Crystal record: RuGaO3 (R-3)

RuGaO3 was modelled from TiAlO3 (R-3) by replacing Ti by Ru, then replacing Al by Ga.

PBEsol: plane-wave DFT (VASP), gave the structure
SevenNet-0: machine-learned potential, relaxed for itself
v2-sregTM: meta-GGA DFT (VASP), at the PBEsol geometry
r2SCAN: meta-GGA DFT (VASP), at the PBEsol geometry

Computing times, on virtual CPUs of a shared Intel Xeon server
Method | k-points | One run
PBEsol (VASP) | 8×8×8 | not given
v2-sregTM (VASP) | 8×8×8 | not given
r2SCAN (VASP) | 8×8×8 | not given
HSE06 (VASP) | 5×5×5 | not given
SevenNet-0 | n/a | under 1 s on 1 CPU
PBEsol+DMFT (w2dynamics) | 8×8×8 | 6.2 min on 8 CPUs
One run is the wall time to compute the 10-atom cell from scratch, at fixed geometry with those k-points, plus any analysis of its bands, orbitals and charges, which differs between methods. DMFT's k-points and times are for primitive cells, which can have fewer atoms, and one run covers its bands and all the iterations of its loop.

PBEsol often misses the gap of magnetic compounds like this one. v2-sregTM is a simplified and regularised form of Tao and Mo's meta-GGA. The density of states is a broadened average over interpolated bands, and can be 20% or more from the value at the Fermi level itself. Bulk RuGaO3 was computed with parallel spins. At its relaxed geometry under PBEsol, one antiparallel start ends about 75 meV per magnetic atom higher, and no other order was tried.

The crystal is trigonal (R-3). Its primitive cell in POSCAR format:
RuGaO3
1.0
0 -2.8686 -4.7632
-2.4843 1.4343 -4.7632
2.4843 1.4343 -4.7632
O Ga Ru
6 2 2
Direct
0.55 0.9409 0.2469
0.45 0.0591 0.7531
0.9409 0.2469 0.55
0.0591 0.7531 0.45
0.2469 0.55 0.9409
0.7531 0.45 0.0591
0.8562 0.8562 0.8562
0.1438 0.1438 0.1438
0.6571 0.6571 0.6571
0.3429 0.3429 0.3429

At 0 K, SevenNet-0 finds it unstable, with imaginary vibration at the zone centre (down to 40i cm⁻¹).

Property | Method and value
Formation energy (eV/atom) | PBEsol gives −1.309
Spin moment per atom (μB) | PBEsol gives 0.20, v2-sregTM gives 0.20, r2SCAN gives 0.20
Volume per atom (Å³) | PBEsol gives 10.18, SevenNet-0 gives 10.43
Density of states at E_F (states/eV per atom) | PBEsol gives 0.44, v2-sregTM gives 0.34, r2SCAN gives 0.32

It has no band gap in PBEsol, and the states at the Fermi level are mainly Ru d. Dynamical mean-field theory (PBEsol+DMFT in w2dynamics; U = 4.8 eV and J = 0.62 eV on Ru d; a static U of 8 eV on O p) describes the paramagnet at 600 K. Such results depend on U and J, and some true Mott insulators stay metals. The paramagnet is a metal whose quasiparticles are damped, so its mass enhancement is rough. It has a mass enhancement of 2.0 and no large unscreened d moment.